Relaxed structures: VFeCoAl

Films of VFeCoAl with (110) faces were cut to different thicknesses. Each has the bulk's composition, and bare surfaces. The in-plane lattice was held at the bulk's, and all atoms relaxed.

VFeCoAl (F-43m), spin-polarized, relaxed in LDA (Quantum ESPRESSO):
{"group": "F-43m", "cell": {"a": 5.603}, "sites": [["Al", "4a", 0, 0, 0], ["Co", "4c", 0.25, 0.25, 0.25], ["Fe", "4d", 0.25, 0.25, 0.75], ["V", "4b", 0, 0, 0.5]]}

The (110) surface of VFeCoAl (F-43m), 4.0 Å film, spin-polarized, relaxed in LDA (Quantum ESPRESSO):
8
Lattice="5.6033 0 0 0 3.9622 0 0 0 14.9833" pbc="T T F"
Al 2.81 1.981 6.266
Fe 1.395 0 6.617
Co 4.231 0 6.608
V 5.571 1.981 6.714
V 2.77 0 8.269
Co 1.43 1.981 8.375
Fe 4.197 1.981 8.366
Al 0.009 0 8.718

The (110) surface of VFeCoAl (F-43m), 5.9 Å film, spin-polarized, relaxed in LDA (Quantum ESPRESSO):
12
Lattice="5.6033 0 0 0 3.9622 0 0 0 16.9665" pbc="T T F"
Al 2.812 1.981 6.288
Fe 1.413 0 6.62
Co 4.181 0 6.632
V 0.012 1.981 6.58
V 2.791 0 8.483
Al 5.6 0 8.483
Co 1.413 1.981 8.483
Fe 4.177 1.981 8.483
Fe 1.413 0 10.346
Co 4.181 0 10.334
V 0.012 1.981 10.386
Al 2.812 1.981 10.679

The (110) surface of VFeCoAl (F-43m), 7.9 Å film, spin-polarized, relaxed in LDA (Quantum ESPRESSO):
16
Lattice="5.6033 0 0 0 3.9622 0 0 0 18.9498" pbc="T T F"
Al 2.813 1.981 6.279
Fe 1.423 0 6.643
Co 4.212 0 6.635
V 5.594 1.981 6.588
V 2.789 0 8.401
Al 5.6 0 8.532
Co 1.4 1.981 8.47
Fe 4.188 1.981 8.451
Al 2.798 1.981 10.418
Fe 1.386 0 10.499
Co 4.201 0 10.48
V 5.59 1.981 10.549
Co 1.41 1.981 12.315
Fe 4.224 1.981 12.307
V 2.792 0 12.362
Al 0.011 0 12.671
